Orthorhombic MnPd2Pt2Co7 from first principles

This crystal was derived from MnFe2Pt2Ni7 (Pmm2; itself made from Ni3Fe by substitution) by replacing Ni by Co, then replacing Fe by Pd.

Method
We optimised the atoms and lattice with plane-wave PBE, keeping the symmetry. We then ran r2SCAN on the result. For comparison we relaxed it with the machine-learned potential PET-OMat-S.

Computing times, on virtual CPUs of a shared Intel Xeon (Granite Rapids) server
Method | k-points | One run
PBE | 8×8×3 | 92 s on 12 CPUs
r2SCAN | 8×8×3 | 9.2 min on 4 CPUs
PET-OMat-S | n/a | under 1 s on 1 CPU
One run is the wall time to compute the 12-atom cell from scratch, at fixed geometry with those k-points, plus any analysis of its bands, orbitals and charges, which differs between methods.

The formation energy's elemental references include antiferromagnetic fcc Mn. Bulk MnPd2Pt2Co7 was computed with parallel spins. At its relaxed geometry under PBE, the lower of two antiparallel starts ends within 15 meV per magnetic atom, so the true order is left open.

Structure
data_MnPd2Pt2Co7
_symmetry_space_group_name_H-M 'Pmm2'
_symmetry_Int_Tables_number 25
_cell_length_a 3.705
_cell_length_b 3.707
_cell_length_c 11.211
_cell_angle_alpha 90
_cell_angle_beta 90
_cell_angle_gamma 90
loop_
_atom_site_label
_atom_site_fract_x
_atom_site_fract_y
_atom_site_fract_z
Mn1 0 0 0.672
Pd1 0 0 0.0025
Pd2 0 0 0.3219
Co1 0 0.5 0.1642
Co2 0.5 0.5 0.0001
Co3 0.5 0 0.1636
Co4 0.5 0.5 0.3217
Co5 0.5 0 0.4927
Co6 0 0.5 0.8447
Co7 0.5 0 0.8446
Pt1 0 0.5 0.4963
Pt2 0.5 0.5 0.6756

Properties
Formation energy (eV/atom): PBE gives −0.003, PET-OMat-S gives −0.012
Spin moment per atom (μB): PBE gives 1.45, r2SCAN gives 1.56
Volume per atom (Å³): PBE gives 12.83, PET-OMat-S gives 12.71
Bulk modulus (GPa): PET-OMat-S gives 120

It has no band gap in PBE, and the states at the Fermi level are mainly Co d.

Stability
At 0 K, PET-OMat-S finds no imaginary vibration in a supercell of 48 atoms.